Relaxed structures: GaAl3P3Sb

In GaAl3P3Sb, a fraction x of the Sb atoms was replaced by Bi. Every composition used one cell of 16 atoms with 2 of these sites, and the atoms and the lattice relaxed.

GaAl3P3Sb (Cm), relaxed in r2SCAN (VASP):
{"group": "Cm", "cell": {"a": 6.879, "b": 3.973, "c": 13.163, "beta": 90.0}, "sites": [["Al", "2a", 0.333, 0, 0.4947], ["Al", "2a", 0.3333, 0, 0.0193], ["Al", "2a", 0.4998, 0.5, 0.7318], ["Ga", "2a", 0.0006, 0, 0.2572], ["P", "2a", 0.3331, 0, 0.6759], ["P", "2a", 0.3339, 0, 0.1993], ["P", "2a", 0.4997, 0.5, 0.4381], ["Sb", "2a", 0.4999, 0.5, 0.9336]]}

GaAl3P3Sb (Cm), relaxed in PBEsol (VASP):
{"group": "Cm", "cell": {"a": 6.87, "b": 3.967, "c": 13.135, "beta": 90.0}, "sites": [["Al", "2a", 0, 0, 0.7312], ["Al", "2a", 0.3332, 0, 0.0202], ["Al", "2a", 0.3333, 0, 0.4942], ["Ga", "2a", 0, 0, 0.2572], ["P", "2a", 0.3334, 0, 0.2005], ["P", "2a", 0.3334, 0, 0.6757], ["P", "2a", 0.5, 0.5, 0.4381], ["Sb", "2a", 0.5, 0.5, 0.9331]]}

Ga2Al6P6BiSb (Cm), relaxed in PBEsol (VASP):
{"group": "Cm", "cell": {"a": 27.28, "b": 3.968, "c": 6.892, "beta": 104.62}, "sites": [["Al", "2a", 0.0115, 0.5, 0.1744], ["Al", "2a", 0.0119, 0, 0.6835], ["Al", "2a", 0.2466, 0.5, 0.414], ["Al", "2a", 0.2468, 0, 0.9123], ["Al", "2a", 0.3628, 0, 0.3625], ["Al", "2a", 0.3655, 0.5, 0.8655], ["Bi", "2a", 0.4653, 0, 0.4641], ["Ga", "2a", 0.1288, 0.5, 0.6289], ["Ga", "2a", 0.1294, 0, 0.1296], ["P", "2a", 0.1011, 0.5, 0.2674], ["P", "2a", 0.1013, 0, 0.7691], ["P", "2a", 0.2189, 0.5, 0.7187], ["P", "2a", 0.2195, 0, 0.2189], ["P", "2a", 0.3369, 0.5, 0.5053], ["P", "2a", 0.3373, 0, 0.0025], ["Sb", "2a", 0.4666, 0.5, 0.9667]]}

GaAl3P3Bi (Cm), relaxed in r2SCAN (VASP):
{"group": "Cm", "cell": {"a": 6.92, "b": 3.991, "c": 13.272, "beta": 90.01}, "sites": [["Al", "2a", 0, 0, 0.2729], ["Al", "2a", 0.1668, 0.5, 0.5068], ["Al", "2a", 0.1672, 0.5, 0.9754], ["Bi", "2a", 0.4997, 0.5, 0.068], ["Ga", "2a", 0.4996, 0.5, 0.7413], ["P", "2a", 0.0001, 0, 0.5615], ["P", "2a", 0.1664, 0.5, 0.7975], ["P", "2a", 0.1668, 0.5, 0.3267]]}

GaAl3P3Bi (Cm), relaxed in PBEsol (VASP) (doubtful: the k-mesh, or the interpolation on it, may be too coarse):
{"group": "Cm", "cell": {"a": 6.885, "b": 3.984, "c": 13.271, "beta": 90.01}, "sites": [["Al", "2a", 0, 0, 0.2754], ["Al", "2a", 0.3335, 0, 0.5075], ["Al", "2a", 0.3335, 0, 0.973], ["Bi", "2a", 0, 0, 0.0695], ["Ga", "2a", 0.4995, 0.5, 0.7405], ["P", "2a", 0.3333, 0, 0.7955], ["P", "2a", 0.3338, 0, 0.3274], ["P", "2a", 0.4997, 0.5, 0.5612]]}
